Monoclinic AlB3PSbAs2 from first principles

AlB3PSbAs2 was derived from AlB3PAs3 (Pm; itself made from BAs by substitution) by replacing 33.3% of the As by Sb in an ordered pattern.

How was it computed?
VASP relaxed the cell in r2SCAN, with PBE PAW potentials (B, Al, P, As, Sb), a 520 eV cutoff, Gaussian smearing of 0.1 eV. A copy was also relaxed with PBEsol (VASP) and the machine-learned potential PET-MAD-S 1.6.

Computing times, on virtual CPUs of a shared Intel Xeon server
Method | k-points | One run
r2SCAN (VASP) | 6×6×6 | not given
r2SCAN (GPAW) | 6×6×6 | 5.9 min on 8 CPUs
PBEsol (VASP) | 6×6×6 | not given
HSE06 (VASP) | 6×6×6 | not given
PET-MAD-S 1.6 | n/a | under 1 s on 1 CPU
One run is the wall time to compute the 16-atom cell from scratch, at fixed geometry with those k-points, plus any analysis of its bands, orbitals and charges, which differs between methods. HSE06 (VASP) takes its exact exchange from every second k-point along each axis.

The formation energy's elemental references include orthorhombic P. The density of states is a broadened average over interpolated bands, and can be 20% or more from the value at the Fermi level itself.

Where are the atoms?
The crystal is monoclinic (Cm). Its primitive cell in fractional coordinates:
a, b, c = 6.897, 6.897, 7.235 Å; α, β, γ = 104.5°, 104.72°, 118.08°
B 0.5397 0.1643 0.204
B 0.0453 0.6483 0.1936
B 0.5144 0.1415 0.6393
B 0.9978 0.6249 0.6393
B 0.5897 0.7337 0.3406
B 0.1069 0.2509 0.3406
Al 0.106 0.2296 0.8355
Al 0.6016 0.7129 0.8145
P 0.4256 0.9164 0.3422
P 0.9258 0.4166 0.3422
As 0.3495 0.3502 0.1998
As 0.8977 0.4265 0.8242
As 0.3201 0.2998 0.627
As 0.8272 0.8069 0.627
Sb 0.8508 0.8399 0.1907
Sb 0.4019 0.9377 0.8396

What does the calculation predict?
Method | Formation energy (eV/atom) | Volume per atom (Å³) | Bulk modulus (GPa) | Density of states within 0.4 eV of E_F (states/eV per atom)
r2SCAN | 0.073 | 16.54 | n/a | 0.04
PBEsol | 0.144 | 16.34 | n/a | 0.08
PET-MAD-S 1.6 | 0.073 | 16.43 | 103 | n/a

It has no band gap in r2SCAN.

What is known of its stability?
At 0 K, PET-MAD-S 1.6 finds no imaginary vibration in a supercell of 64 atoms. In r2SCAN it is unstable against its elements.